Relaxed structures: MgZnO2

The crystal structure of MgZnO2 was changed from Pm to R-3m or P3m1. The composition was held, and the atoms and the lattice relaxed within each structure's symmetry.

MgZnO2 (Pm), relaxed in PBE+D3(BJ) (VASP):
{"group": "Pm", "cell": {"a": 5.651, "b": 3.278, "c": 10.355, "beta": 90.01}, "sites": [["Mg", "1a", 0.1689, 0, 0.2525], ["Mg", "1a", 0.8306, 0, 0.5026], ["Mg", "1b", 0.3357, 0.5, 0.503], ["Mg", "1b", 0.6688, 0.5, 0.7518], ["O", "1a", 0.1668, 0, 0.5543], ["O", "1a", 0.1679, 0, 0.0615], ["O", "1a", 0.8307, 0, 0.8065], ["O", "1a", 0.8358, 0, 0.3112], ["O", "1b", 0.3299, 0.5, 0.3115], ["O", "1b", 0.3348, 0.5, 0.8059], ["O", "1b", 0.6667, 0.5, 0.0579], ["O", "1b", 0.6675, 0.5, 0.5609], ["Zn", "1a", 0.1648, 0, 0.7479], ["Zn", "1a", 0.8357, 0, 0.9999], ["Zn", "1b", 0.3306, 0.5, 0.9991], ["Zn", "1b", 0.6648, 0.5, 0.2524]]}

MgZnO2 (Pm), relaxed in PBE+D3 (SIESTA):
{"group": "Pm", "cell": {"a": 5.695, "b": 3.305, "c": 10.35, "beta": 90.01}, "sites": [["Mg", "1a", 0.1696, 0, 0.2522], ["Mg", "1a", 0.8303, 0, 0.5026], ["Mg", "1b", 0.3357, 0.5, 0.5043], ["Mg", "1b", 0.6694, 0.5, 0.7539], ["O", "1a", 0.1663, 0, 0.5549], ["O", "1a", 0.1681, 0, 0.0595], ["O", "1a", 0.8326, 0, 0.8076], ["O", "1a", 0.8343, 0, 0.309], ["O", "1b", 0.3316, 0.5, 0.3106], ["O", "1b", 0.3332, 0.5, 0.8055], ["O", "1b", 0.666, 0.5, 0.0565], ["O", "1b", 0.668, 0.5, 0.5611], ["Zn", "1a", 0.1647, 0, 0.7491], ["Zn", "1a", 0.8356, 0, 0.0011], ["Zn", "1b", 0.3301, 0.5, 0.9989], ["Zn", "1b", 0.6646, 0.5, 0.2519]]}

MgZnO2 (R-3m), relaxed in PBE+D3(BJ) (VASP):
{"group": "R-3m", "cell": {"a": 3.013, "c": 14.671}, "sites": [["Mg", "3a", 0, 0, 0], ["O", "6c", 0, 0, 0.253], ["Zn", "3b", 0, 0, 0.5]]}

MgZnO2 (R-3m), relaxed in PBE+D3 (SIESTA):
{"group": "R-3m", "cell": {"a": 3.026, "c": 14.698}, "sites": [["Mg", "3a", 0, 0, 0], ["O", "6c", 0, 0, 0.2524], ["Zn", "3b", 0, 0, 0.5]]}

MgZnO2 (P3m1), relaxed in PBE+D3(BJ) (VASP):
{"group": "P3m1", "cell": {"a": 3.276, "c": 5.158}, "sites": [["Mg", "1b", "1/3", "2/3", 0.4965], ["O", "1b", "1/3", "2/3", 0.8817], ["O", "1c", "2/3", "1/3", 0.3904], ["Zn", "1c", "2/3", "1/3", 0.0034]]}
